Relaxed structures: Mg2BiAsO6

In Mg2BiAsO6, a fraction x of the Bi atoms was replaced by Sb. Every composition used one cell of 20 atoms with 2 of these sites, and the atoms and the lattice relaxed.

Mg2BiAsO6 (Cmcm), relaxed in mBEEF (VASP):
{"group": "Cmcm", "cell": {"a": 7.902, "b": 12.404, "c": 5.409}, "sites": [["As", "4c", 0, 0.3013, 0.25], ["Bi", "4c", 0, 0.0906, 0.75], ["Mg", "8g", 0.1955, 0.4066, 0.75], ["O", "8e", 0.1709, 0, 0], ["O", "8f", 0, 0.3813, 0.506], ["O", "8g", 0.1756, 0.2265, 0.25]]}

Mg4BiSbAs2O12 (Amm2), relaxed in PBEsol (our DFT code):
{"group": "Amm2", "cell": {"a": 5.368, "b": 7.903, "c": 12.296}, "sites": [["As", "2a", 0, 0, 0.3015], ["As", "2b", 0.5, 0, 0.6977], ["Bi", "2b", 0.5, 0, 0.0969], ["Mg", "4d", 0, 0.1929, 0.5931], ["Mg", "4e", 0.5, 0.1977, 0.4069], ["O", "4c", 0.2461, 0, 0.614], ["O", "4c", 0.2569, 0, 0.3832], ["O", "4d", 0, 0.1751, 0.2257], ["O", "4e", 0.5, 0.1803, 0.769], ["O", "8f", 0.2462, 0.1657, 0.0003], ["Sb", "2a", 0, 0, 0.9188]]}

Mg4BiSbAs2O12 (Amm2), relaxed in r2SCAN+D4 (our DFT code):
{"group": "Amm2", "cell": {"a": 5.35, "b": 7.854, "c": 12.224}, "sites": [["As", "2a", 0, 0, 0.3012], ["As", "2b", 0.5, 0, 0.6981], ["Bi", "2b", 0.5, 0, 0.0976], ["Mg", "4d", 0, 0.1921, 0.5927], ["Mg", "4e", 0.5, 0.1971, 0.4074], ["O", "4c", 0.2471, 0, 0.6145], ["O", "4c", 0.2561, 0, 0.3826], ["O", "4d", 0, 0.1742, 0.2246], ["O", "4e", 0.5, 0.1797, 0.7699], ["O", "8f", 0.246, 0.1656, 0.0003], ["Sb", "2a", 0, 0, 0.9187]]}

Mg4BiSbAs2O12 (Amm2), relaxed in mBEEF (VASP):
{"group": "Amm2", "cell": {"a": 5.371, "b": 7.885, "c": 12.439}, "sites": [["As", "2a", 0, 0, 0.3004], ["As", "2b", 0.5, 0, 0.6987], ["Bi", "2b", 0.5, 0, 0.0941], ["Mg", "4d", 0, 0.1927, 0.5948], ["Mg", "4e", 0.5, 0.1978, 0.4051], ["O", "4c", 0.2463, 0, 0.6162], ["O", "4c", 0.2567, 0, 0.3809], ["O", "4d", 0, 0.1731, 0.2238], ["O", "4e", 0.5, 0.1784, 0.7707], ["O", "8f", 0.2454, 0.1664, 0.0004], ["Sb", "2a", 0, 0, 0.9221]]}

Mg2SbAsO6 (Cmcm), relaxed in PBEsol (our DFT code):
{"group": "Cmcm", "cell": {"a": 7.912, "b": 12.32, "c": 5.335}, "sites": [["As", "4c", 0, 0.3011, 0.25], ["Mg", "8g", 0.1943, 0.4053, 0.75], ["O", "8e", 0.1625, 0, 0], ["O", "8f", 0, 0.3853, 0.5045], ["O", "8g", 0.1774, 0.2281, 0.25], ["Sb", "4c", 0, 0.084, 0.75]]}

Mg2SbAsO6 (Cmcm), relaxed in r2SCAN+D4 (our DFT code):
{"group": "Cmcm", "cell": {"a": 7.864, "b": 12.251, "c": 5.316}, "sites": [["As", "4c", 0, 0.3007, 0.25], ["Mg", "8g", 0.1935, 0.4057, 0.75], ["O", "8e", 0.1623, 0, 0], ["O", "8f", 0, 0.3848, 0.5035], ["O", "8g", 0.1765, 0.227, 0.25], ["Sb", "4c", 0, 0.084, 0.75]]}

Mg2SbAsO6 (Cmcm), relaxed in mBEEF (VASP):
{"group": "Cmcm", "cell": {"a": 7.892, "b": 12.481, "c": 5.334}, "sites": [["As", "4c", 0, 0.3, 0.25], ["Mg", "8g", 0.1942, 0.4032, 0.75], ["O", "8e", 0.1626, 0, 0], ["O", "8f", 0, 0.383, 0.5042], ["O", "8g", 0.1753, 0.2263, 0.25], ["Sb", "4c", 0, 0.0805, 0.75]]}
